Cubic CsSb2Se6 from first principles

CsSb2Se6 was modelled from CsW2O6 (Fd-3m) by replacing O by Se, then replacing W by Sb.

VASP relaxed the cell in PBE, with PBE PAW potentials (Se, Sb, Cs_sv), a 450 eV cutoff, Gaussian smearing of 0.1 eV. That geometry also served for LAK (VASP). A copy was also relaxed with the machine-learned potential SevenNet-0.

Computing times, on virtual CPUs of a shared server
Method | k-points | One run
PBE (VASP) | 4×4×4 | 2.9 min on 2 CPUs
LAK (VASP) | 4×4×4 | 4.1 min on 4 CPUs
SevenNet-0 | n/a | under 1 s on 1 CPU
One run is the wall time to compute the 18-atom cell from scratch, at fixed geometry with those k-points, plus any analysis of its bands, orbitals and charges, which differs between methods.

A machine-learned potential finds that this structure, once disturbed, distorts and gains at least 130 meV per atom. The density of states is a broadened average over interpolated bands, and can be 20% or more from the value at the Fermi level itself.

The crystal is cubic (Fd-3m). Its primitive cell in POSCAR format:
CsSb2Se6
1.0
0 6.7955 6.7955
6.7955 0 6.7955
6.7955 6.7955 0
Se Cs Sb
12 2 4
Direct
0.5338 0.9662 0.5338
0.2838 0.7162 0.2838
0.5338 0.5338 0.9662
0.9662 0.5338 0.5338
0.5338 0.9662 0.9662
0.9662 0.9662 0.5338
0.9662 0.5338 0.9662
0.7162 0.2838 0.2838
0.2838 0.7162 0.7162
0.7162 0.2838 0.7162
0.2838 0.2838 0.7162
0.7162 0.7162 0.2838
0 0 0
0.25 0.25 0.25
0.125 0.625 0.625
0.625 0.625 0.625
0.625 0.125 0.625
0.625 0.625 0.125

Formation energy (eV/atom): PBE gives −0.180, SevenNet-0 gives −0.220
Volume per atom (Å³): PBE gives 34.87, SevenNet-0 gives 33.09
Bulk modulus (GPa): SevenNet-0 gives 37
Density of states within 0.4 eV of E_F (states/eV per atom): PBE gives 0.55, LAK gives 0.45

It has no band gap in PBE, and the states at the Fermi level are mainly Se p.

At 0 K, SevenNet-0 finds it unstable, with imaginary vibration at the zone centre (down to 46i cm⁻¹).